Relaxed structures: Ga3Al3P4Sb2

The amount of Ge in Ga3Al3P4Sb2 was varied, by putting it in place of one Al atom (next to 2 P and 2 Sb) in cells of 48 and 24 atoms. In each cell the atoms and the lattice relaxed.

Ge substituting for Al (next to 2 P and 2 Sb) in Ga3Al3P4Sb2 (Pmm2), 8.33% Ge, relaxed in PBEsol (VASP):
{"group": "Amm2", "cell": {"a": 12.133, "b": 16.004, "c": 11.301}, "sites": [["Al", "2b", 0.5, 0, 0.0185], ["Al", "4e", 0.5, 0.2489, 0.0216], ["Al", "8f", 0.3172, 0.125, 0.7402], ["Al", "8f", 0.318, 0.1239, 0.2414], ["Ga", "4c", 0.1759, 0, 0.4899], ["Ga", "4c", 0.1785, 0, 0.9912], ["Ga", "4d", 0, 0.125, 0.7695], ["Ga", "4d", 0, 0.1255, 0.2683], ["Ga", "8f", 0.1786, 0.25, 0.4918], ["Ge", "2b", 0.5, 0, 0.5238], ["P", "4c", 0.3221, 0, 0.6237], ["P", "4c", 0.3298, 0, 0.1242], ["P", "8f", 0.1678, 0.1251, 0.3749], ["P", "8f", 0.1681, 0.1252, 0.8754], ["P", "8f", 0.3295, 0.2494, 0.1257], ["Sb", "2a", 0, 0, 0.1242], ["Sb", "2a", 0, 0, 0.6249], ["Sb", "4d", 0, 0.2494, 0.6238], ["Sb", "4e", 0.5, 0.1252, 0.87], ["Sb", "4e", 0.5, 0.1256, 0.3733]]}

Ge substituting for Al (next to 2 P and 2 Sb) in Ga3Al3P4Sb2 (Pmm2), 16.7% Ge, relaxed in PBEsol (VASP):
{"group": "Amm2", "cell": {"a": 12.149, "b": 7.992, "c": 11.318}, "sites": [["Al", "2b", 0.5, 0, 0.0233], ["Al", "8f", 0.3166, 0.2493, 0.2407], ["Ga", "4c", 0.177, 0, 0.4911], ["Ga", "4c", 0.178, 0, 0.9912], ["Ga", "4d", 0, 0.2492, 0.7689], ["Ge", "2b", 0.5, 0, 0.5211], ["P", "4c", 0.3241, 0, 0.6253], ["P", "4c", 0.3287, 0, 0.125], ["P", "8f", 0.1677, 0.25, 0.3752], ["Sb", "2a", 0, 0, 0.1245], ["Sb", "2a", 0, 0, 0.6241], ["Sb", "4e", 0.5, 0.246, 0.8703]]}
